Relaxed structures: Zr2CoP

Superlattices of Zr2CoP and Hf2CoP were built with (010) interfaces. Each has n planes of Zr and then n of Hf, and n was varied. Indices refer to the conventional cell of the ordered crystal (P21/m). Each stands free: its atoms and lattice relaxed, so the two kinds of layer share one in-plane lattice. The two pure crystals are given unstrained, in the same structure.

Hf2CoP (P21/m), relaxed in PBE (VASP):
{"group": "P2_1/m", "cell": {"a": 5.184, "b": 3.592, "c": 7.376, "beta": 109.57}, "sites": [["Co", "2e", 0.358, 0.25, 0.7101], ["Hf", "2e", 0.2272, 0.75, 0.4352], ["Hf", "2e", 0.2944, 0.25, 0.0807], ["P", "2e", 0.1381, 0.75, 0.7895]]}
